Crystal record: Zn3Ga2GeO8 (Cm)

Zn3Ga2GeO8 was built from Cd3Ga2GeO8 (Cm; itself made from InGaZnO4 by substitution) by replacing Cd by Zn.

How was it computed?
Structure relaxed by PBE in the program VASP. Also run on that structure: the hybrid PBE0@PBE (GPAW) and mBJ (VASP). Relaxed separately: the machine-learned potential SevenNet-0.

Computing times, on virtual CPUs of a shared server
Method | k-points | One run
PBE (VASP) | 7×4×7 | not given
mBJ (VASP) | 7×4×7 | not given
PBE0@PBE (GPAW) | 4×2×4 | 11 min on 8 CPUs
SevenNet-0 | n/a | under 1 s on 1 CPU
One run is the wall time to compute the 14-atom cell from scratch, at fixed geometry with those k-points, plus any analysis of its bands, orbitals and charges, which differs between methods.

Where are the atoms?
The crystal is monoclinic (Cm). Its primitive cell in extended XYZ format, in Å:
14
Lattice="0 3.1931 0 -0.6471 0 5.6277 8.7151 -1.5966 -0.008" pbc="T T T"
O 7.693 0 0.625
O 0.796 0 1.782
O 3.155 0 0.358
O 4.861 0 2.447
O 7.459 1.597 3.824
O 0.536 1.597 4.998
O 2.598 1.597 3.15
O 4.534 1.597 5.195
Ga 2.808 0 2.186
Ga 2.555 1.597 5.031
Ge 0.076 0 0.002
Zn 5.702 0 0.632
Zn 5.502 1.597 3.473
Zn -0.191 1.597 2.829

Ga has 5 O at 1.86 to 2.07 Å; Ge has 6 O at 1.92 to 2.04 Å.

What does the calculation predict?
Property | Method and value
Band gap (eV) | PBE gives 0.94, PBE0@PBE gives 3.39, mBJ gives 2.57
Formation energy (eV/atom) | PBE gives −1.562, SevenNet-0 gives −1.608
Volume per atom (Å³) | PBE gives 11.19, SevenNet-0 gives 11.15
Bulk modulus (GPa) | SevenNet-0 gives 159
Harmonic-mean electron mass (m_e) | PBE gives 0.186

In PBE the gap is direct; the valence edge is mainly O p.

What is known of its stability?
At 0 K, SevenNet-0 finds no imaginary vibration in a supercell of 28 atoms.